Co3RhSb8 (P1)

Co3RhSb8 was built from RhSb2 (P21/c) by replacing 75% of the Rh by Co in an ordered pattern.

Method
Structure relaxed by r2SCAN in the program VASP. Relaxed separately: PBEsol (VASP) and the machine-learned potential PET-OMat-S.

Computing times, on virtual CPUs of a shared AMD EPYC server
Method | k-points | One run
r2SCAN (VASP) | 5×5×5 | 4.1 min on 16 CPUs
PBEsol (VASP) | 5×5×5 | 3.1 min on 4 CPUs
HSE06 (VASP) | 3×3×3 | 15 min on 16 CPUs
PET-OMat-S | n/a | under 1 s on 1 CPU
One run is the wall time to compute the 12-atom cell from scratch, at fixed geometry with those k-points, plus any analysis of its bands, orbitals and charges, which differs between methods.

The properties listed below are for a state with no moment on Co. The density of states is a broadened average over interpolated bands, and can be 20% or more from the value at the Fermi level itself.

Properties
Method | Formation energy (eV/atom) | Volume per atom (Å³) | Bulk modulus (GPa) | Density of states within 0.4 eV of E_F (states/eV per atom)
r2SCAN | −0.207 | 20.59 | n/a | 0.21
PBEsol | −0.290 | 20.10 | n/a | 0.26
PET-OMat-S | −0.226 | 20.97 | 100 | n/a

It has no band gap in r2SCAN, and the states at the Fermi level are mainly Co d and Sb p.

Stability
At 0 K, PET-OMat-S finds no imaginary vibration at the zone centre. Its r2SCAN energy of mixing from RhSb2 and CoSb2 in the P21/c structure is +7 meV/atom.

Structure
data_Co3RhSb8
_symmetry_space_group_name_H-M 'P1'
_symmetry_Int_Tables_number 1
_cell_length_a 6.436
_cell_length_b 6.537
_cell_length_c 6.58
_cell_angle_alpha 116.81
_cell_angle_beta 90.01
_cell_angle_gamma 90.02
loop_
_atom_site_label
_atom_site_fract_x
_atom_site_fract_y
_atom_site_fract_z
Co1 0.5005 0.7684 0.2801
Co2 0.5001 0.2323 0.7191
Co3 0.9992 0.2289 0.2174
Rh1 0.9995 0.7703 0.7816
Sb1 0.3658 0.851 0.6644
Sb2 0.643 0.1502 0.3345
Sb3 0.8549 0.1619 0.8371
Sb4 0.1452 0.8516 0.1761
Sb5 0.8581 0.6429 0.361
Sb6 0.1419 0.3446 0.6262
Sb7 0.36 0.3515 0.1303
Sb8 0.6318 0.6464 0.8722